Relaxed structures: Ta2Nb

Films of Ta2Nb with (100) faces were cut to different thicknesses. Each has the bulk's composition, and bare surfaces. The in-plane lattice was held at the bulk's, and all atoms relaxed.

The (100) surface of Ta2Nb (I4/mmm), 6.6 Å film, relaxed in r2SCAN:
12
Lattice="9.9064 0 0 0 3.3048 0 0 0 17.9197" pbc="T T F"
Nb 4.953 1.652 6.512
Ta 1.916 1.652 6.652
Ta 7.991 1.652 6.652
Nb 0 0 7.899
Ta 3.404 0 8.248
Ta 6.503 0 8.248
Ta 1.55 1.652 9.672
Ta 8.357 1.652 9.672
Nb 4.953 1.652 10.021
Ta 3.038 0 11.268
Ta 6.869 0 11.268
Nb 0 0 11.407

The (100) surface of Ta2Nb (I4/mmm), 6.6 Å film, relaxed in PBEsol:
12
Lattice="9.8288 0 0 0 3.2799 0 0 0 17.9197" pbc="T T F"
Nb 4.914 1.64 6.527
Ta 1.936 1.64 6.646
Ta 7.892 1.64 6.646
Nb 0 0 7.885
Ta 3.381 0 8.267
Ta 6.448 0 8.267
Ta 1.534 1.64 9.653
Ta 8.295 1.64 9.653
Nb 4.914 1.64 10.035
Ta 2.978 0 11.274
Ta 6.851 0 11.274
Nb 0 0 11.393

The (100) surface of Ta2Nb (I4/mmm), 8.2 Å film, relaxed in r2SCAN:
15
Lattice="9.9064 0 0 0 3.3048 0 0 0 19.5597" pbc="T T F"
Nb 4.953 1.652 6.618
Ta 1.646 1.652 6.713
Ta 8.26 1.652 6.713
Nb 0 0 8.087
Ta 3.33 0 8.102
Ta 6.577 0 8.102
Ta 1.647 1.652 9.78
Nb 4.953 1.652 9.78
Ta 8.26 1.652 9.78
Nb 0 0 11.473
Ta 3.33 0 11.458
Ta 6.577 0 11.458
Ta 1.646 1.652 12.847
Ta 8.26 1.652 12.847
Nb 4.953 1.652 12.941

The (100) surface of Ta2Nb (I4/mmm), 8.2 Å film, relaxed in PBEsol:
15
Lattice="9.8288 0 0 0 3.2799 0 0 0 19.5597" pbc="T T F"
Nb 4.914 1.64 6.639
Ta 1.638 1.64 6.723
Ta 8.191 1.64 6.723
Nb 0 0 8.095
Ta 3.303 0 8.117
Ta 6.526 0 8.117
Ta 1.629 1.64 9.78
Nb 4.914 1.64 9.78
Ta 8.199 1.64 9.78
Ta 3.303 0 11.443
Ta 6.526 0 11.443
Nb 0 0 11.465
Ta 1.638 1.64 12.837
Ta 8.191 1.64 12.837
Nb 4.914 1.64 12.921

The (100) surface of Ta2Nb (I4/mmm), 9.8 Å film, relaxed in r2SCAN:
18
Lattice="9.9064 0 0 0 3.3048 0 0 0 21.1996" pbc="T T F"
Nb 4.953 1.652 6.595
Ta 1.665 1.652 6.681
Ta 8.241 1.652 6.681
Nb 0 0 8.08
Ta 3.328 0 8.113
Ta 6.578 0 8.113
Ta 1.641 1.652 9.73
Nb 4.953 1.652 9.748
Ta 8.265 1.652 9.73
Nb 0 0 11.452
Ta 3.312 0 11.469
Ta 6.595 0 11.469
Ta 1.625 1.652 13.086
Nb 4.953 1.652 13.12
Ta 8.281 1.652 13.086
Ta 3.288 0 14.518
Ta 6.618 0 14.518
Nb 0 0 14.604

The (100) surface of Ta2Nb (I4/mmm), 9.8 Å film, relaxed in PBEsol:
18
Lattice="9.8288 0 0 0 3.2799 0 0 0 21.1996" pbc="T T F"
Nb 4.914 1.64 6.624
Ta 1.646 1.64 6.696
Ta 8.182 1.64 6.696
Nb 0 0 8.106
Ta 3.301 0 8.132
Ta 6.528 0 8.132
Ta 1.629 1.64 9.736
Ta 8.199 1.64 9.736
Nb 4.914 1.64 9.751
Nb 0 0 11.448
Ta 3.285 0 11.463
Ta 6.544 0 11.463
Ta 1.613 1.64 13.068
Nb 4.914 1.64 13.094
Ta 8.215 1.64 13.068
Ta 3.268 0 14.504
Ta 6.561 0 14.504
Nb 0 0 14.576

The (100) surface of Ta2Nb (I4/mmm), 11.5 Å film, relaxed in r2SCAN:
21
Lattice="9.9064 0 0 0 3.3048 0 0 0 22.8395" pbc="T T F"
Nb 4.953 1.652 6.573
Ta 1.665 1.652 6.664
Ta 8.242 1.652 6.664
Nb 0 0 8.047
Ta 3.331 0 8.087
Ta 6.576 0 8.087
Ta 1.636 1.652 9.718
Nb 4.953 1.652 9.732
Ta 8.271 1.652 9.718
Nb 0 0 11.42
Ta 3.315 0 11.42
Ta 6.592 0 11.42
Ta 1.636 1.652 13.122
Nb 4.953 1.652 13.108
Ta 8.271 1.652 13.122
Nb 0 0 14.793
Ta 3.331 0 14.752
Ta 6.576 0 14.752
Ta 1.665 1.652 16.175
Ta 8.242 1.652 16.175
Nb 4.953 1.652 16.266

The (100) surface of Ta2Nb (I4/mmm), 11.5 Å film, relaxed in PBEsol:
21
Lattice="9.8288 0 0 0 3.2799 0 0 0 22.8395" pbc="T T F"
Nb 4.914 1.64 6.625
Ta 1.65 1.64 6.702
Ta 8.179 1.64 6.702
Nb 0 0 8.092
Ta 3.303 0 8.128
Ta 6.526 0 8.128
Ta 1.625 1.64 9.76
Nb 4.914 1.64 9.763
Ta 8.204 1.64 9.76
Nb 0 0 11.42
Ta 3.283 0 11.42
Ta 6.545 0 11.42
Ta 1.625 1.64 13.08
Nb 4.914 1.64 13.077
Ta 8.204 1.64 13.08
Nb 0 0 14.748
Ta 3.303 0 14.711
Ta 6.526 0 14.711
Ta 1.65 1.64 16.137
Ta 8.179 1.64 16.137
Nb 4.914 1.64 16.215
